Relaxed structures: NaZnSb

Films of NaZnSb with (100) faces were cut to different thicknesses. Each has the bulk's composition, and bare surfaces. The in-plane lattice was held at the bulk's, and all atoms relaxed.

NaZnSb (P4/nmm), relaxed in PBE (GPAW):
{"group": "P4/nmm", "origin": 2, "cell": {"a": 4.463, "c": 7.488}, "sites": [["Na", "2c", 0.25, 0.25, 0.343], ["Sb", "2c", 0.25, 0.25, 0.7771], ["Zn", "2a", 0.25, 0.75, 0]]}

The (100) surface of NaZnSb (P4/nmm), 4.5 Å film, relaxed in PBE (GPAW):
6
Lattice="4.4628 0 0 0 7.4881 0 0 0 15.2364" pbc="T T F"
Sb 0 5.817 6.454
Na 0 2.692 6.583
Zn 2.231 7.231 6.815
Zn 0 0.257 8.422
Na 2.231 4.796 8.653
Sb 2.231 1.672 8.783

The (100) surface of NaZnSb (P4/nmm), 6.7 Å film, relaxed in PBE (GPAW):
9
Lattice="4.4628 0 0 0 7.4881 0 0 0 17.4728" pbc="T T F"
Sb 0 6.002 6.251
Na 0 2.681 6.637
Zn 2.231 7.269 6.779
Sb 2.231 1.741 8.736
Na 2.231 4.88 8.736
Zn 0 7.294 8.736
Zn 2.231 7.269 10.694
Na 0 2.681 10.836
Sb 0 6.002 11.222

The (100) surface of NaZnSb (P4/nmm), 8.9 Å film, relaxed in PBE (GPAW):
12
Lattice="4.4628 0 0 0 7.4881 0 0 0 19.7092" pbc="T T F"
Sb 0 5.863 6.417
Na 0 2.636 6.594
Zn 2.231 7.215 6.744
Sb 2.231 1.676 8.663
Zn 0 7.423 8.72
Na 2.231 4.882 8.808
Na 0 2.606 10.901
Zn 2.231 0.065 10.99
Sb 0 5.812 11.046
Zn 0 0.273 12.965
Na 2.231 4.852 13.116
Sb 2.231 1.625 13.292

The (100) surface of NaZnSb (P4/nmm), 11.2 Å film, relaxed in PBE (GPAW):
15
Lattice="4.4628 0 0 0 7.4881 0 0 0 21.9456" pbc="T T F"
Sb 0 5.949 6.306
Na 0 2.68 6.608
Zn 2.231 7.261 6.772
Sb 2.231 1.714 8.719
Na 2.231 4.9 8.741
Zn 0 7.422 8.679
Zn 2.231 0 10.973
Na 0 2.56 10.973
Sb 0 5.87 10.973
Sb 2.231 1.714 13.226
Na 2.231 4.9 13.205
Zn 0 7.422 13.266
Zn 2.231 7.261 15.173
Na 0 2.68 15.337
Sb 0 5.949 15.639
